Relaxed structures: CoCuIn

In CoCuIn, one Co atom in 8 was replaced by Fe, Pt or Au. All runs used one cell of 24 atoms, in which the atoms and the lattice relaxed.

CoCuIn (Cmcm), spin-polarized, relaxed in PBEsol:
{"group": "Cmcm", "cell": {"a": 4.031, "b": 8.492, "c": 4.984}, "sites": [["Co", "4a", 0, 0, 0], ["Cu", "4c", 0, 0.4132, 0.25], ["In", "4c", 0, 0.2892, 0.75]]}

Fe substituting for Co in CoCuIn (Cmcm), 1 in 8, spin-polarized, relaxed in PBEsol:
{"group": "C2/m", "cell": {"a": 10.01, "b": 8.064, "c": 9.839, "beta": 120.41}, "sites": [["Co", "2b", 0, 0.5, 0], ["Co", "4f", 0.25, 0.25, 0.5], ["Co", "4h", 0, 0.2499, 0.5], ["Co", "4i", 0.2481, 0, 0.9985], ["Cu", "4i", 0.0818, 0, 0.4112], ["Cu", "4i", 0.082, 0.5, 0.4121], ["Cu", "8j", 0.1694, 0.2507, 0.0888], ["Fe", "2a", 0, 0, 0], ["In", "4i", 0.2272, 0.5, 0.709], ["In", "4i", 0.2287, 0, 0.7094], ["In", "8j", 0.0203, 0.2511, 0.7899]]}

Pt substituting for Co in CoCuIn (Cmcm), 1 in 8, spin-polarized, relaxed in PBEsol:
{"group": "C2/m", "cell": {"a": 10.118, "b": 8.091, "c": 9.784, "beta": 120.18}, "sites": [["Co", "2b", 0, 0.5, 0], ["Co", "4f", 0.25, 0.25, 0.5], ["Co", "4h", 0, 0.2508, 0.5], ["Co", "4i", 0.2285, 0.5, 0.9838], ["Cu", "4i", 0.0815, 0.5, 0.4062], ["Cu", "4i", 0.0822, 0, 0.4126], ["Cu", "8j", 0.1811, 0.2516, 0.0921], ["In", "4i", 0.2227, 0.5, 0.7022], ["In", "4i", 0.2255, 0, 0.7101], ["In", "8j", 0.0143, 0.2496, 0.7902], ["Pt", "2a", 0, 0, 0]]}

Au substituting for Co in CoCuIn (Cmcm), 1 in 8, spin-polarized, relaxed in PBEsol:
{"group": "C2/m", "cell": {"a": 10.103, "b": 8.129, "c": 9.806, "beta": 119.8}, "sites": [["Au", "2a", 0, 0, 0], ["Co", "2b", 0, 0.5, 0], ["Co", "4f", 0.25, 0.25, 0.5], ["Co", "4h", 0, 0.2505, 0.5], ["Co", "4i", 0.2232, 0.5, 0.9784], ["Cu", "4i", 0.0837, 0, 0.4128], ["Cu", "4i", 0.0851, 0.5, 0.4094], ["Cu", "8j", 0.1808, 0.2523, 0.0899], ["In", "4i", 0.2199, 0.5, 0.7014], ["In", "4i", 0.2233, 0, 0.7111], ["In", "8j", 0.0135, 0.2544, 0.7871]]}
